Crystal record: Rb2ZrI6 (Fm-3m)

The starting structure is a calculated one, made by putting other elements into a structure from the Materials Project or the Crystallography Open Database and relaxing it with the learned potential PET-OMat.

VASP relaxed the cell in HSE06, with PBE PAW potentials (Rb_sv, Zr_sv, I_GW), a 450 eV cutoff, Gaussian smearing of 0.02 eV, 25% exact exchange screened at 0.2 1/Å, and energies, forces and stresses corrected to twice the k-points along each axis by r2SCAN's change. A copy was also relaxed with r2SCAN (VASP) and the machine-learned potential PET-OMat-S.

Computing times, on virtual CPUs of a shared Intel Xeon server
Method | k-points | One run
HSE06 (VASP) | 2×2×2 | not given
r2SCAN (VASP) | 4×4×4 | not given
TPSS (Quantum ESPRESSO) | 4×4×4 | 5.3 min on 8 CPUs
r2SCAN0 (VASP) | 2×2×2 | not given
PET-OMat-S | n/a | under 1 s on 1 CPU
One run is the wall time to compute the 9-atom cell from scratch, at fixed geometry with those k-points, plus any analysis of its bands, orbitals and charges, which differs between methods. Semilocal runs correct the energies, forces and stresses of HSE06 (VASP) for a coarse k-mesh, and a single run's time leaves them out.

A machine-learned potential finds that this structure, once disturbed, distorts and gains at least 7 meV per atom. Spin-orbit coupling is left out of the properties listed below, though the crystal holds I. The formation energy's elemental references include the I2 molecule. The HSE06 k-mesh is coarse, which can put its gap about 0.05 eV off.

Property | HSE06 | r2SCAN | PET-OMat-S
Band gap (eV) | 2.70 | 2.03 | n/a
Formation energy (eV/atom) | −1.444 | −1.571 | −1.349
Volume per atom (Å³) | 45.31 | 44.32 | 46.37
Bulk modulus (GPa) | n/a | n/a | 9

In HSE06 the gap is nearly direct; the valence edge is mainly I p; the conduction edge is mainly Zr d. Local-orbital LDA in the program SIESTA disagrees on the volume per atom, giving 37.46 Å³. r2SCAN0 typically makes a semiconductor's gap 0.7 eV too wide. The hybrid r2SCAN0 in the program VASP disagrees on the band gap, giving 3.64 eV.

At 0 K, PET-OMat-S finds a vibration that is very soft or unstable.

Cubic, Fm-3m (No. 225), with a = 11.771 Å
Rb 8c (1/4, 1/4, 1/4)
Zr 4a (0, 0, 0)
I 24e (0, 0, 0.2428)